Relaxed structures: Cs2HfI6

In Cs2HfI6, every I atom was replaced by F or Br. Each began in the structure of Cs2HfI6, and the atoms and the lattice relaxed within its symmetry.

Cs2HfI6 (Fm-3m), relaxed in HSE06 (VASP):
{"group": "Fm-3m", "cell": {"a": 11.904}, "sites": [["Cs", "8c", 0.25, 0.25, 0.25], ["Hf", "4a", 0, 0, 0], ["I", "24e", 0, 0, 0.2386]]}

Cs2HfI6 (Fm-3m), relaxed in LDA (SIESTA):
{"group": "Fm-3m", "cell": {"a": 11.206}, "sites": [["Cs", "8c", 0.25, 0.25, 0.25], ["Hf", "4a", 0, 0, 0], ["I", "24e", 0, 0, 0.2498]]}

Cs2HfF6 (Fm-3m), unstable to distortion according to a learned potential, relaxed in PBEsol (VASP) (doubtful: two programs disagree under PBEsol):
{"group": "Fm-3m", "cell": {"a": 9.149}, "sites": [["Cs", "8c", 0.25, 0.25, 0.25], ["F", "24e", 0, 0, 0.2176], ["Hf", "4a", 0, 0, 0]]}

Cs2HfF6 (Fm-3m), unstable to distortion according to a learned potential, relaxed in LDA (SIESTA):
{"group": "Fm-3m", "cell": {"a": 8.758}, "sites": [["Cs", "8c", 0.25, 0.25, 0.25], ["F", "24e", 0, 0, 0.2258], ["Hf", "4a", 0, 0, 0]]}

Cs2HfBr6 (Fm-3m), relaxed in HSE06 (VASP):
{"group": "Fm-3m", "cell": {"a": 11.13}, "sites": [["Br", "24e", 0, 0, 0.2343], ["Cs", "8c", 0.25, 0.25, 0.25], ["Hf", "4a", 0, 0, 0]]}

Cs2HfBr6 (Fm-3m), relaxed in LDA (SIESTA):
{"group": "Fm-3m", "cell": {"a": 10.413}, "sites": [["Br", "24e", 0, 0, 0.2474], ["Cs", "8c", 0.25, 0.25, 0.25], ["Hf", "4a", 0, 0, 0]]}

Cs2HfBr6 (Fm-3m), held on the lattice of Cs2HfI6, relaxed in HSE06 (VASP):
{"group": "Fm-3m", "cell": {"a": 11.91}, "sites": [["Br", "24e", 0, 0, 0.2197], ["Cs", "8c", 0.25, 0.25, 0.25], ["Hf", "4a", 0, 0, 0]]}

Cs2HfBr6 (Fm-3m), held on the lattice of Cs2HfI6, relaxed in PBEsol (VASP):
{"group": "Fm-3m", "cell": {"a": 11.523}, "sites": [["Br", "24e", 0, 0, 0.2264], ["Cs", "8c", 0.25, 0.25, 0.25], ["Hf", "4a", 0, 0, 0]]}

Cs2HfBr6 (Fm-3m), held on the lattice of Cs2HfI6, relaxed in r2SCAN (VASP):
{"group": "Fm-3m", "cell": {"a": 11.798}, "sites": [["Br", "24e", 0, 0, 0.2223], ["Cs", "8c", 0.25, 0.25, 0.25], ["Hf", "4a", 0, 0, 0]]}

Cs2HfBr6 (Fm-3m), held on the lattice of Cs2HfI6, relaxed in LDA (SIESTA):
{"group": "Fm-3m", "cell": {"a": 11.205}, "sites": [["Br", "24e", 0, 0, 0.2314], ["Cs", "8c", 0.25, 0.25, 0.25], ["Hf", "4a", 0, 0, 0]]}
